LiH3S2 (C2/m)

LiH3S2 was built from LiH3O2 (C2/m) by replacing O by S.

We optimised the atoms and lattice with plane-wave HSE06+D3 in VASP, keeping the symmetry. We then ran RPA@r2SCAN (VASP) on the result. For comparison we relaxed it with r2SCAN+D3(BJ) (VASP).

Computing times, on virtual CPUs of a shared Intel Xeon server
Method | k-points | One run
HSE06+D3 (VASP) | 3×3×5 | 4.4 min on 4 CPUs
r2SCAN+D3(BJ) (VASP) | 5×5×8 | 5.9 min on 1 CPU
HSEsol (VASP) | 3×3×5 | 86 s on 12 CPUs
RPA@r2SCAN (VASP) | n/a | 75 min on 16 CPUs
HSE06+BSE (VASP) | 4×4×8 | 38 min on 16 CPUs
One run is the wall time to compute the 12-atom cell from scratch, at fixed geometry with those k-points, plus any analysis of its bands, orbitals and charges, which differs between methods. Semilocal runs correct the energies, forces and stresses of HSE06+D3 (VASP) for a coarse k-mesh, and a single run's time leaves them out. The time of a method with +BSE in its name includes its semilocal bands and screening, but not the run whose gap it borrows. The RPA's time for a cell covers about twenty starts of its program, on the primitive cell and several k-meshes, which count as one run.

The formation energy's elemental references include the S8 molecule. The RPA's numerical error is about 5 meV per atom in a crystal with a clear gap and 15 in one without, or at times three times that, so it doesn't resolve smaller differences. HSE06+D3 (VASP): In tests on layered crystals, this functional mostly had a layer's own lattice within 1%, but put the layers 2 to 3% too far apart. The HSE06+D3 k-mesh is coarse, which can put its gap about 0.05 eV off.

Property | Method and value
Band gap (eV) | HSE06+D3 gives 5.16, r2SCAN+D3(BJ) gives 4.53
Formation energy (eV/atom) | r2SCAN+D3(BJ) gives −0.537, RPA@r2SCAN gives −0.526
Volume per atom (Å³) | HSE06+D3 gives 16.45, r2SCAN+D3(BJ) gives 15.87
Harmonic-mean electron mass (m_e) | HSE06+D3 gives 0.508, r2SCAN+D3(BJ) gives 0.552
Harmonic-mean hole mass (m_e) | HSE06+D3 gives 1.37

In HSE06+D3 the gap is indirect. Excitons were added by the Bethe-Salpeter equation (HSE06+BSE, in VASP), on PBEsol bands moved rigidly to the gap of HSE06+D3. In tests, such excitons' binding energies lay up to 35% above those of published calculations. The ions are held still. In a polar crystal their screening weakens the real binding, at times severalfold if it is well under 1 eV. The equation's k-mesh and limited bands can put its refractive index 5% off, or 10% near the absorption edge. HSE06's gap is often 1 to 3 eV too narrow in a wide-gap crystal, and about 1 eV in a thin film, which puts the excitons too low by as much, and an index up to 15% too high. In HSE06+BSE, the lowest direct exciton's binding energy is 0.99 eV, the lowest bright exciton's energy is 4.29 eV and the mean refractive index at 589 nm is 1.99. The binding energy counts from the smallest direct gap, and that exciton is dark or weak.

At 0 K, the machine-learned potential MACE-MPA-0+D3(BJ) finds a vibration that is very soft or unstable.

data_LiH3S2
_symmetry_space_group_name_H-M 'C2/m'
_symmetry_Int_Tables_number 12
_cell_length_a 9.586
_cell_length_b 10.345
_cell_length_c 4.211
_cell_angle_alpha 90
_cell_angle_beta 108.97
_cell_angle_gamma 90
loop_
_atom_site_label
_atom_site_fract_x
_atom_site_fract_y
_atom_site_fract_z
H1 0.7523 0 0.1252
H2 0.3889 0.1482 0.3947
Li1 0 0.1398 0
S1 0 0.2626 0.5
S2 0.2127 0 0.1581

Li has 4 S at 2.41 to 2.46 Å.